Computed properties of SrZn4S5 (R-3m)

SrZn4S5 was derived from SrCd4S5 (R-3m) by replacing Cd by Zn.

How was it computed?
VASP relaxed the cell in PBEsol, with PBE PAW potentials (S, Zn, Sr_sv), a 450 eV cutoff, Gaussian smearing of 0.1 eV. A copy was also relaxed with the machine-learned potential PET-OMAD-S.

Computing times, on virtual CPUs of a shared server
Method | k-points | One run
PBEsol (VASP) | 7×7×7 | 3.5 min on 1 CPU
PET-OMAD-S | n/a | under 1 s on 1 CPU
One run is the wall time to compute the 10-atom cell from scratch, at fixed geometry with those k-points, plus any analysis of its bands, orbitals and charges, which differs between methods.

A machine-learned potential finds that this structure, once disturbed, distorts and gains at least 130 meV per atom. The formation energy's elemental references include the S8 molecule.

Where are the atoms?
The crystal is trigonal (R-3m). Its primitive cell in POSCAR format:
SrZn4S5
1.0
1.8427 3.1916 0
-1.8427 3.1916 0
0 -2.1277 15.0339
S Sr Zn
5 1 4
Direct
0.2907 0.2907 0.872
0.5 0.5 0.5
0.896 0.896 0.688
0.7093 0.7093 0.128
0.104 0.104 0.312
0 0 0
0.4056 0.4056 0.2167
0.802 0.802 0.4061
0.198 0.198 0.5939
0.5944 0.5944 0.7833

Sr has 6 S at 2.87 Å; Zn has 6 S at 2.51 to 2.57 Å.

What does the calculation predict?
Property | PBEsol | PET-OMAD-S
Band gap (eV) | 0.31 | n/a
Formation energy (eV/atom) | −0.795 | −0.815
Volume per atom (Å³) | 17.68 | 17.65
Harmonic-mean electron mass (m_e) | 0.230 | n/a

In PBEsol the gap is indirect; the valence edge is mainly S p; the conduction edge is mainly Zn s.

What is known of its stability?
At 0 K, PET-OMAD-S finds it unstable, with imaginary vibration at the zone centre (down to 84i cm⁻¹).